Relaxed structures: Ti2TaWN2

In Ti2TaWN2, every Ta atom was replaced by V or Nb. Each began in the structure of Ti2TaWN2, and the atoms and the lattice relaxed within its symmetry.

Ti2TaWN2 (P4mm), relaxed in LDA (VASP):
{"group": "P4mm", "cell": {"a": 3.033, "c": 7.689}, "sites": [["N", "1a", 0, 0, 0.3727], ["N", "1b", 0.5, 0.5, 0.6252], ["Ta", "1a", 0, 0, 0.6587], ["Ti", "1a", 0, 0, 0.1038], ["Ti", "1b", 0.5, 0.5, 0.9063], ["W", "1b", 0.5, 0.5, 0.3332]]}

Ti2TaWN2 (P4mm), relaxed in TM (VASP):
{"group": "P4mm", "cell": {"a": 3.058, "c": 7.887}, "sites": [["N", "1a", 0, 0, 0.3765], ["N", "1b", 0.5, 0.5, 0.6217], ["Ta", "1a", 0, 0, 0.659], ["Ti", "1a", 0, 0, 0.1079], ["Ti", "1b", 0.5, 0.5, 0.9031], ["W", "1b", 0.5, 0.5, 0.3317]]}

Ti2TaWN2 (P4mm), relaxed in HSE06 (our DFT code):
{"group": "P4mm", "cell": {"a": 3.057, "c": 7.813}, "sites": [["N", "1a", 0, 0, 0.3731], ["N", "1b", 0.5, 0.5, 0.6248], ["Ta", "1a", 0, 0, 0.6555], ["Ti", "1a", 0, 0, 0.1093], ["Ti", "1b", 0.5, 0.5, 0.9053], ["W", "1b", 0.5, 0.5, 0.3319]]}

Ti2VWN2 (P4mm), unstable to distortion according to a learned potential, relaxed in PBEsol (our DFT code):
{"group": "P4mm", "cell": {"a": 2.944, "c": 8.222}, "sites": [["N", "1a", 0, 0, 0.36], ["N", "1b", 0.5, 0.5, 0.6452], ["Ti", "1a", 0, 0, 0.1124], ["Ti", "1b", 0.5, 0.5, 0.8839], ["V", "1a", 0, 0, 0.6107], ["W", "1b", 0.5, 0.5, 0.3878]]}

Ti2VWN2 (P4mm), unstable to distortion according to a learned potential, relaxed in LDA (VASP):
{"group": "P4mm", "cell": {"a": 2.934, "c": 8.133}, "sites": [["N", "1a", 0, 0, 0.3597], ["N", "1b", 0.5, 0.5, 0.6454], ["Ti", "1a", 0, 0, 0.1109], ["Ti", "1b", 0.5, 0.5, 0.8856], ["V", "1a", 0, 0, 0.6119], ["W", "1b", 0.5, 0.5, 0.3865]]}

Ti2VWN2 (P4mm), unstable to distortion according to a learned potential, relaxed in r2SCAN+SOC (our DFT code):
{"group": "P4mm", "cell": {"a": 2.964, "c": 8.26}, "sites": [["N", "1a", 0, 0, 0.358], ["N", "1b", 0.5, 0.5, 0.6463], ["Ti", "1a", 0, 0, 0.1117], ["Ti", "1b", 0.5, 0.5, 0.8845], ["V", "1a", 0, 0, 0.6105], ["W", "1b", 0.5, 0.5, 0.3891]]}

Ti2VWN2 (P4mm), unstable to distortion according to a learned potential, relaxed in TM (VASP):
{"group": "P4mm", "cell": {"a": 2.965, "c": 8.288}, "sites": [["N", "1a", 0, 0, 0.3592], ["N", "1b", 0.5, 0.5, 0.6451], ["Ti", "1a", 0, 0, 0.1124], ["Ti", "1b", 0.5, 0.5, 0.8841], ["V", "1a", 0, 0, 0.6109], ["W", "1b", 0.5, 0.5, 0.3883]]}

Ti2VWN2 (P4mm), unstable to distortion according to a learned potential, relaxed in HSE06 (our DFT code):
{"group": "P4mm", "cell": {"a": 2.956, "c": 8.178}, "sites": [["N", "1a", 0, 0, 0.3575], ["N", "1b", 0.5, 0.5, 0.6475], ["Ti", "1a", 0, 0, 0.1105], ["Ti", "1b", 0.5, 0.5, 0.8842], ["V", "1a", 0, 0, 0.6099], ["W", "1b", 0.5, 0.5, 0.3905]]}

Ti2NbWN2 (P4mm), unstable to distortion according to a learned potential, relaxed in PBEsol (our DFT code):
{"group": "P4mm", "cell": {"a": 3.056, "c": 7.748}, "sites": [["N", "1a", 0, 0, 0.3712], ["N", "1b", 0.5, 0.5, 0.6268], ["Nb", "1a", 0, 0, 0.656], ["Ti", "1a", 0, 0, 0.1056], ["Ti", "1b", 0.5, 0.5, 0.9026], ["W", "1b", 0.5, 0.5, 0.3378]]}

Ti2NbWN2 (P4mm), unstable to distortion according to a learned potential, relaxed in LDA (VASP):
{"group": "P4mm", "cell": {"a": 3.051, "c": 7.649}, "sites": [["N", "1a", 0, 0, 0.3691], ["N", "1b", 0.5, 0.5, 0.6276], ["Nb", "1a", 0, 0, 0.6593], ["Ti", "1a", 0, 0, 0.1023], ["Ti", "1b", 0.5, 0.5, 0.9057], ["W", "1b", 0.5, 0.5, 0.336]]}

Ti2NbWN2 (P4mm), unstable to distortion according to a learned potential, relaxed in r2SCAN+SOC (our DFT code):
{"group": "P4mm", "cell": {"a": 3.067, "c": 7.858}, "sites": [["N", "1a", 0, 0, 0.3733], ["N", "1b", 0.5, 0.5, 0.6238], ["Nb", "1a", 0, 0, 0.6599], ["Ti", "1a", 0, 0, 0.1073], ["Ti", "1b", 0.5, 0.5, 0.9029], ["W", "1b", 0.5, 0.5, 0.3328]]}

Ti2NbWN2 (P4mm), unstable to distortion according to a learned potential, relaxed in TM (VASP):
{"group": "P4mm", "cell": {"a": 3.07, "c": 7.852}, "sites": [["N", "1a", 0, 0, 0.3737], ["N", "1b", 0.5, 0.5, 0.6247], ["Nb", "1a", 0, 0, 0.6574], ["Ti", "1a", 0, 0, 0.1075], ["Ti", "1b", 0.5, 0.5, 0.9014], ["W", "1b", 0.5, 0.5, 0.3354]]}

Ti2NbWN2 (P4mm), unstable to distortion according to a learned potential, relaxed in HSE06 (our DFT code):
{"group": "P4mm", "cell": {"a": 3.067, "c": 7.772}, "sites": [["N", "1a", 0, 0, 0.3703], ["N", "1b", 0.5, 0.5, 0.6283], ["Nb", "1a", 0, 0, 0.6536], ["Ti", "1a", 0, 0, 0.1087], ["Ti", "1b", 0.5, 0.5, 0.9034], ["W", "1b", 0.5, 0.5, 0.3358]]}

Ti2VWN2 (P4mm), held on the lattice of Ti2TaWN2, relaxed in r2SCAN (our DFT code):
{"group": "P4mm", "cell": {"a": 3.055, "c": 7.887}, "sites": [["N", "1a", 0, 0, 0.3629], ["N", "1b", 0.5, 0.5, 0.6432], ["Ti", "1a", 0, 0, 0.1095], ["Ti", "1b", 0.5, 0.5, 0.8902], ["V", "1a", 0, 0, 0.615], ["W", "1b", 0.5, 0.5, 0.3792]]}

Ti2VWN2 (P4mm), held on the lattice of Ti2TaWN2, relaxed in PBEsol (our DFT code):
{"group": "P4mm", "cell": {"a": 3.047, "c": 7.778}, "sites": [["N", "1a", 0, 0, 0.3638], ["N", "1b", 0.5, 0.5, 0.6423], ["Ti", "1a", 0, 0, 0.1083], ["Ti", "1b", 0.5, 0.5, 0.8912], ["V", "1a", 0, 0, 0.6169], ["W", "1b", 0.5, 0.5, 0.3774]]}

Ti2VWN2 (P4mm), held on the lattice of Ti2TaWN2, relaxed in LDA (VASP):
{"group": "P4mm", "cell": {"a": 3.033, "c": 7.689}, "sites": [["N", "1a", 0, 0, 0.3638], ["N", "1b", 0.5, 0.5, 0.6425], ["Ti", "1a", 0, 0, 0.1065], ["Ti", "1b", 0.5, 0.5, 0.8932], ["V", "1a", 0, 0, 0.6186], ["W", "1b", 0.5, 0.5, 0.3753]]}

Ti2VWN2 (P4mm), held on the lattice of Ti2TaWN2, relaxed in r2SCAN+SOC (our DFT code):
{"group": "P4mm", "cell": {"a": 3.052, "c": 7.903}, "sites": [["N", "1a", 0, 0, 0.3628], ["N", "1b", 0.5, 0.5, 0.6432], ["Ti", "1a", 0, 0, 0.1097], ["Ti", "1b", 0.5, 0.5, 0.8899], ["V", "1a", 0, 0, 0.6149], ["W", "1b", 0.5, 0.5, 0.3796]]}

Ti2VWN2 (P4mm), held on the lattice of Ti2TaWN2, relaxed in TM (VASP):
{"group": "P4mm", "cell": {"a": 3.059, "c": 7.889}, "sites": [["N", "1a", 0, 0, 0.3633], ["N", "1b", 0.5, 0.5, 0.6422], ["Ti", "1a", 0, 0, 0.1093], ["Ti", "1b", 0.5, 0.5, 0.8906], ["V", "1a", 0, 0, 0.6162], ["W", "1b", 0.5, 0.5, 0.3785]]}

Ti2VWN2 (P4mm), held on the lattice of Ti2TaWN2, relaxed in HSE06 (our DFT code):
{"group": "P4mm", "cell": {"a": 3.057, "c": 7.814}, "sites": [["N", "1a", 0, 0, 0.361], ["N", "1b", 0.5, 0.5, 0.6444], ["Ti", "1a", 0, 0, 0.1085], ["Ti", "1b", 0.5, 0.5, 0.8901], ["V", "1a", 0, 0, 0.6154], ["W", "1b", 0.5, 0.5, 0.3807]]}
